Relaxed structures: Li2CaZrAs4

One point defect at a time was put into Li2CaZrAs4: As-on-Li antisite; Zr vacancy. The perfect cell has 32 atoms. Its lattice was held, and the atoms relaxed.

Li2CaZrAs4 (P4mm), relaxed in r2SCAN (VASP):
{"group": "P4mm", "cell": {"a": 3.797, "c": 10.589}, "sites": [["As", "1a", 0, 0, 0.6522], ["As", "1b", 0.5, 0.5, 0.3215], ["As", "2c", 0, 0.5, 0.0203], ["Ca", "1b", 0.5, 0.5, 0.7804], ["Li", "2c", 0, 0.5, 0.4926], ["Zr", "1a", 0, 0, 0.22]]}

Li2CaZrAs4 (P4mm), relaxed in PBEsol (GPAW):
{"group": "P4mm", "cell": {"a": 3.772, "c": 10.488}, "sites": [["As", "1a", 0, 0, 0.6555], ["As", "1b", 0.5, 0.5, 0.3177], ["As", "2c", 0, 0.5, 0.0206], ["Ca", "1b", 0.5, 0.5, 0.7819], ["Li", "2c", 0, 0.5, 0.4915], ["Zr", "1a", 0, 0, 0.2208]]}

A neutral As-on-Li antisite in Li2CaZrAs4 (P4mm), 32-atom cell, relaxed in r2SCAN (VASP):
32
Lattice="5.3699 5.3699 0 -5.3699 5.3699 0 0 -5.3699 10.5893" pbc="T T T"
Ca -0.049 2.734 2.308
Ca -2.636 5.321 2.308
Ca 2.609 5.446 2.291
Ca 0.076 7.979 2.291
As -0.052 -0.052 3.568
As 2.737 2.737 3.568
As -2.687 2.683 3.704
As 0.002 5.372 3.704
As 1.342 1.342 4.937
Li -1.342 -1.342 5.395
Li 1.361 -1.328 5.37
Li -4.027 1.342 5.374
Li 4.013 1.324 5.37
Li -1.328 1.361 5.37
Li -1.342 4.027 5.401
Li 1.324 4.013 5.37
As -0.011 -2.674 7.194
As -2.674 -0.011 7.194
As 2.71 -0.025 7.299
As -0.025 2.71 7.299
Zr -0.006 -0.006 8.305
Zr -2.688 2.682 8.311
Zr 2.691 2.691 8.305
Zr 0.003 5.373 8.311
As -1.342 -1.342 10.39
As 1.344 -1.348 10.404
As -4.027 1.342 10.419
As -1.348 1.344 10.404
As 1.342 1.342 10.389
As 4.033 1.341 10.404
As -1.342 4.027 10.429
As 1.341 4.033 10.404

A neutral As-on-Li antisite in Li2CaZrAs4 (P4mm), 32-atom cell, relaxed in PBEsol (GPAW):
32
Lattice="5.3349 5.3349 0 -5.3349 5.3349 0 0 -5.3349 10.488" pbc="T T T"
Ca -0.038 2.705 2.285
Ca -2.63 5.297 2.285
Ca 2.599 5.404 2.26
Ca 0.069 7.933 2.26
As -0.056 -0.056 3.506
As 2.723 2.723 3.506
As -2.671 2.664 3.636
As 0.003 5.338 3.636
As 1.334 1.334 4.942
Li -1.334 -1.334 5.341
Li 1.343 -1.325 5.328
Li -4.001 1.334 5.339
Li -1.325 1.343 5.328
Li 3.992 1.324 5.328
Li -1.334 4.001 5.347
Li 1.324 3.992 5.328
As -0.008 -2.659 7.166
As -2.659 -0.008 7.166
As 2.684 -0.017 7.256
As -0.017 2.684 7.256
Zr -0.008 -0.008 8.211
Zr -2.673 2.662 8.216
Zr 2.675 2.675 8.211
Zr 0.006 5.34 8.216
As -1.334 -1.334 10.291
As 1.335 -1.338 10.3
As -4.001 1.334 10.315
As -1.338 1.335 10.3
As 1.334 1.334 10.284
As 4.006 1.332 10.3
As -1.334 4.001 10.318
As 1.332 4.006 10.3

A neutral Zr vacancy in Li2CaZrAs4 (P4mm), 32-atom cell, relaxed in r2SCAN (VASP):
{"group": "I4mm", "cell": {"a": 7.594, "c": 21.179}, "sites": [["As", "2a", 0, 0, 0.1763], ["As", "2a", 0, 0, 0.6716], ["As", "4b", 0, 0.5, 0.176], ["As", "8c", 0.2391, 0.2391, 0.8385], ["As", "8d", 0, 0.2525, 0.4859], ["As", "8d", 0, 0.2563, 0.9918], ["Ca", "8c", 0.248, 0.248, 0.6077], ["Li", "8d", 0, 0.2445, 0.7534], ["Li", "8d", 0, 0.2495, 0.26], ["Zr", "2a", 0, 0, 0.8876], ["Zr", "4b", 0, 0.5, 0.387]]}

A neutral Zr vacancy in Li2CaZrAs4 (P4mm), 32-atom cell, relaxed in PBEsol (GPAW):
{"group": "I4mm", "cell": {"a": 7.545, "c": 20.976}, "sites": [["As", "2a", 0, 0, 0.1745], ["As", "2a", 0, 0, 0.6712], ["As", "4b", 0, 0.5, 0.1742], ["As", "8c", 0.2415, 0.2415, 0.8413], ["As", "8d", 0, 0.2507, 0.4848], ["As", "8d", 0, 0.2551, 0.9913], ["Ca", "8c", 0.2477, 0.2477, 0.6068], ["Li", "8d", 0, 0.2458, 0.7546], ["Li", "8d", 0, 0.249, 0.2599], ["Zr", "2a", 0, 0, 0.8882], ["Zr", "4b", 0, 0.5, 0.3867]]}
